Relaxed structures: Rh2Pd7

One point defect at a time was put into Rh2Pd7: Rh vacancy; Pd-on-Rh antisite; Rh-on-Pd antisite (next to 6 Pd and 6 Rh). The perfect cell has 27 atoms. Its lattice was held, and the atoms relaxed.

Rh2Pd7 (P-31m), relaxed in PBEsol:
{"group": "P-31m", "cell": {"a": 4.719, "c": 6.676}, "sites": [["Pd", "1a", 0, 0, 0], ["Pd", "6k", 0, 0.3341, 0.3312], ["Rh", "2c", "1/3", "2/3", 0]]}

A neutral Rh vacancy in Rh2Pd7 (P-31m), 27-atom cell, relaxed in r2SCAN:
{"group": "R32", "cell": {"a": 8.232, "c": 20.192}, "sites": [["Pd", "9d", 0, 0.6772, 0], ["Pd", "18f", 0.1055, 0.2186, 0.8922], ["Pd", "18f", 0.1086, 0.8869, 0.2224], ["Pd", "18f", 0.111, 0.2222, 0.5566], ["Rh", "6c", 0, 0, 0.3328], ["Rh", "9d", 0, 0.3398, 0]]}

A neutral Rh vacancy in Rh2Pd7 (P-31m), 27-atom cell, relaxed in PBEsol:
{"group": "R32", "cell": {"a": 8.173, "c": 20.029}, "sites": [["Pd", "9d", 0, 0.6753, 0], ["Pd", "18f", 0.1062, 0.2188, 0.892], ["Pd", "18f", 0.1089, 0.8874, 0.2222], ["Pd", "18f", 0.1109, 0.5552, 0.2233], ["Rh", "6c", 0, 0, 0.3326], ["Rh", "9d", 0, 0.3389, 0]]}

A neutral Pd-on-Rh antisite in Rh2Pd7 (P-31m), 27-atom cell, relaxed in r2SCAN:
{"group": "R32", "cell": {"a": 8.232, "c": 20.192}, "sites": [["Pd", "3a", 0, 0, 0], ["Pd", "9d", 0, 0.667, 0], ["Pd", "18f", 0.11, 0.2229, 0.8894], ["Pd", "18f", 0.1104, 0.8885, 0.2226], ["Pd", "18f", 0.1106, 0.222, 0.5565], ["Rh", "6c", 0, 0, 0.3328], ["Rh", "9d", 0, 0.3389, 0]]}

A neutral Pd-on-Rh antisite in Rh2Pd7 (P-31m), 27-atom cell, relaxed in PBEsol:
{"group": "R32", "cell": {"a": 8.173, "c": 20.029}, "sites": [["Pd", "3a", 0, 0, 0], ["Pd", "9d", 0, 0.6667, 0], ["Pd", "18f", 0.1102, 0.2228, 0.8894], ["Pd", "18f", 0.1106, 0.8888, 0.2226], ["Pd", "18f", 0.1106, 0.222, 0.5564], ["Rh", "6c", 0, 0, 0.3329], ["Rh", "9d", 0, 0.3379, 0]]}

A neutral Rh-on-Pd antisite (next to 6 Pd and 6 Rh) in Rh2Pd7 (P-31m), 27-atom cell, relaxed in r2SCAN:
{"group": "R-3m", "cell": {"a": 8.232, "c": 20.192}, "sites": [["Pd", "6c", 0, 0, 0.3341], ["Pd", "18h", 0.1103, 0.5551, 0.8905], ["Pd", "18h", 0.1104, 0.5552, 0.2227], ["Pd", "18h", 0.1109, 0.2217, 0.8895], ["Rh", "3a", 0, 0, 0], ["Rh", "18f", 0, 0.3288, 0]]}

A neutral Rh-on-Pd antisite (next to 6 Pd and 6 Rh) in Rh2Pd7 (P-31m), 27-atom cell, relaxed in PBEsol:
{"group": "R-3m", "cell": {"a": 8.173, "c": 20.029}, "sites": [["Pd", "6c", 0, 0, 0.3339], ["Pd", "18h", 0.1103, 0.5552, 0.8902], ["Pd", "18h", 0.1105, 0.5552, 0.2227], ["Pd", "18h", 0.1109, 0.2219, 0.8897], ["Rh", "3a", 0, 0, 0], ["Rh", "18f", 0, 0.3298, 0]]}
